Relaxed structures: Mg4Rh2PtAu

Biaxial strain was applied to Mg4Rh2PtAu in the (0001) plane. Positive strain is tensile. Indices refer to the conventional cell of the ordered crystal (R-3m). On the cubic axes of the simpler crystal in which Pt and Au aren't told apart, (0001) is of the type {111}. The atoms and the rest of the lattice relaxed, so that the only stress is the imposed one.

Mg4Rh2PtAu (R-3m), relaxed in PBEsol (VASP):
{"group": "R-3m", "cell": {"a": 4.412, "c": 21.614}, "sites": [["Au", "3b", 0, 0, 0.5], ["Mg", "6c", 0, 0, 0.123], ["Mg", "6c", 0, 0, 0.3731], ["Pt", "3a", 0, 0, 0], ["Rh", "6c", 0, 0, 0.2491]]}

Mg4Rh2PtAu (R-3m), -1% biaxial strain in the (0001) plane, relaxed in r2SCAN (VASP):
{"group": "R-3m", "cell": {"a": 4.377, "c": 21.784}, "sites": [["Au", "3b", 0, 0, 0.5], ["Mg", "6c", 0, 0, 0.1228], ["Mg", "6c", 0, 0, 0.3731], ["Pt", "3a", 0, 0, 0], ["Rh", "6c", 0, 0, 0.2491]]}

Mg4Rh2PtAu (R-3m), -1% biaxial strain in the (0001) plane, relaxed in PBEsol (VASP):
{"group": "R-3m", "cell": {"a": 4.368, "c": 21.736}, "sites": [["Au", "3b", 0, 0, 0.5], ["Mg", "6c", 0, 0, 0.1229], ["Mg", "6c", 0, 0, 0.3732], ["Pt", "3a", 0, 0, 0], ["Rh", "6c", 0, 0, 0.2492]]}

Mg4Rh2PtAu (R-3m), -0.5% biaxial strain in the (0001) plane, relaxed in r2SCAN (VASP):
{"group": "R-3m", "cell": {"a": 4.399, "c": 21.719}, "sites": [["Au", "3b", 0, 0, 0.5], ["Mg", "6c", 0, 0, 0.1229], ["Mg", "6c", 0, 0, 0.3731], ["Pt", "3a", 0, 0, 0], ["Rh", "6c", 0, 0, 0.2491]]}

Mg4Rh2PtAu (R-3m), -0.5% biaxial strain in the (0001) plane, relaxed in PBEsol (VASP):
{"group": "R-3m", "cell": {"a": 4.39, "c": 21.673}, "sites": [["Au", "3b", 0, 0, 0.5], ["Mg", "6c", 0, 0, 0.123], ["Mg", "6c", 0, 0, 0.3732], ["Pt", "3a", 0, 0, 0], ["Rh", "6c", 0, 0, 0.2492]]}

Mg4Rh2PtAu (R-3m), +0.5% biaxial strain in the (0001) plane, relaxed in r2SCAN (VASP):
{"group": "R-3m", "cell": {"a": 4.443, "c": 21.597}, "sites": [["Au", "3b", 0, 0, 0.5], ["Mg", "6c", 0, 0, 0.123], ["Mg", "6c", 0, 0, 0.3729], ["Pt", "3a", 0, 0, 0], ["Rh", "6c", 0, 0, 0.2491]]}

Mg4Rh2PtAu (R-3m), +0.5% biaxial strain in the (0001) plane, relaxed in PBEsol (VASP):
{"group": "R-3m", "cell": {"a": 4.434, "c": 21.557}, "sites": [["Au", "3b", 0, 0, 0.5], ["Mg", "6c", 0, 0, 0.1231], ["Mg", "6c", 0, 0, 0.373], ["Pt", "3a", 0, 0, 0], ["Rh", "6c", 0, 0, 0.2491]]}

Mg4Rh2PtAu (R-3m), +1% biaxial strain in the (0001) plane, relaxed in r2SCAN (VASP):
{"group": "R-3m", "cell": {"a": 4.465, "c": 21.54}, "sites": [["Au", "3b", 0, 0, 0.5], ["Mg", "6c", 0, 0, 0.1231], ["Mg", "6c", 0, 0, 0.3729], ["Pt", "3a", 0, 0, 0], ["Rh", "6c", 0, 0, 0.249]]}

Mg4Rh2PtAu (R-3m), +1% biaxial strain in the (0001) plane, relaxed in PBEsol (VASP):
{"group": "R-3m", "cell": {"a": 4.456, "c": 21.502}, "sites": [["Au", "3b", 0, 0, 0.5], ["Mg", "6c", 0, 0, 0.1232], ["Mg", "6c", 0, 0, 0.373], ["Pt", "3a", 0, 0, 0], ["Rh", "6c", 0, 0, 0.2491]]}

Mg4Rh2PtAu (R-3m), +1% biaxial strain in the (0001) plane, other dimensions held, relaxed in r2SCAN (VASP):
{"group": "R-3m", "cell": {"a": 4.465, "c": 21.657}, "sites": [["Au", "3b", 0, 0, 0.5], ["Mg", "6c", 0, 0, 0.123], ["Mg", "6c", 0, 0, 0.3729], ["Pt", "3a", 0, 0, 0], ["Rh", "6c", 0, 0, 0.2491]]}

Mg4Rh2PtAu (R-3m), +1% biaxial strain in the (0001) plane, other dimensions held, relaxed in PBEsol (VASP):
{"group": "R-3m", "cell": {"a": 4.456, "c": 21.614}, "sites": [["Au", "3b", 0, 0, 0.5], ["Mg", "6c", 0, 0, 0.1231], ["Mg", "6c", 0, 0, 0.373], ["Pt", "3a", 0, 0, 0], ["Rh", "6c", 0, 0, 0.2491]]}
